Computed properties of MgHg2Se3 (Cc)

This crystal was derived from MgHg2Te3 (Cc) by replacing Te by Se.

How was it computed?
The geometry is from r2SCAN (VASP, 450 eV cutoff) under symmetry constraints. Values from the hybrid HSE06 (VASP), PBEsol (VASP) and the machine-learned potential SevenNet-0 follow a separate relaxation.

Computing times, on virtual CPUs of a shared Intel Xeon server
Method | k-points | One run
r2SCAN (VASP) | 4×4×3 | 3.7 min on 2 CPUs
PBEsol (VASP) | 4×4×3 | 3.4 min on 1 CPU
revTPSS (VASP) | 4×4×3 | 7.9 min on 1 CPU
TM (VASP) | 4×4×3 | 3.8 min on 2 CPUs
B3LYP (VASP) | 2×2×2 | 2.1 min on 12 CPUs
HSE06 (VASP) | 2×2×2 | 1.7 min on 12 CPUs
SevenNet-0 | n/a | under 1 s on 1 CPU
One run is the wall time to compute the 12-atom cell from scratch, at fixed geometry with those k-points, plus any analysis of its bands, orbitals and charges, which differs between methods. Semilocal runs correct the energies, forces and stresses of B3LYP (VASP) and HSE06 (VASP) for a coarse k-mesh, and a single run's time leaves them out.

Spin-orbit coupling is left out of the properties listed below, though the crystal holds Hg. The HSE06 k-mesh is coarse, which can put its gap about 0.05 eV off.

What does the calculation predict?
Band gap (eV): r2SCAN gives 0.56, HSE06 gives 1.05, PBEsol gives 0.13
Formation energy (eV/atom): r2SCAN gives −0.638, HSE06 gives −0.671, PBEsol gives −0.524, SevenNet-0 gives −0.529
Volume per atom (Å³): r2SCAN gives 28.43, HSE06 gives 28.39, PBEsol gives 28.00, SevenNet-0 gives 29.59
Bulk modulus (GPa): r2SCAN gives 50, PBEsol gives 50, SevenNet-0 gives 43
Harmonic-mean electron mass (m_e): r2SCAN gives 0.068, HSE06 gives 0.094
Harmonic-mean hole mass (m_e): r2SCAN gives 0.19, HSE06 gives 0.24

In r2SCAN the gap is direct; the valence edge is mainly Se p; the conduction edge is mainly Hg s and Se s.

What is known of its stability?
At 0 K, PBEsol finds no imaginary vibration at the zone centre.

Where are the atoms?
Monoclinic, Cc (No. 9), with a = 7.470 Å, b = 12.934 Å, c = 7.498 Å, β = 109.6°
Mg 4a (0.000, 0.0826, 0.001)
Se 4a (0.134, 0.4147, 0.378), 4a (0.118, 0.2449, 0.877), 4a (0.117, 0.0762, 0.365)
Hg 4a (0.498, 0.0824, 0.499), 4a (0.498, 0.7462, 0.498)

Mg has 4 Se at 2.57 to 2.58 Å; Hg has 4 Se at 2.68 Å.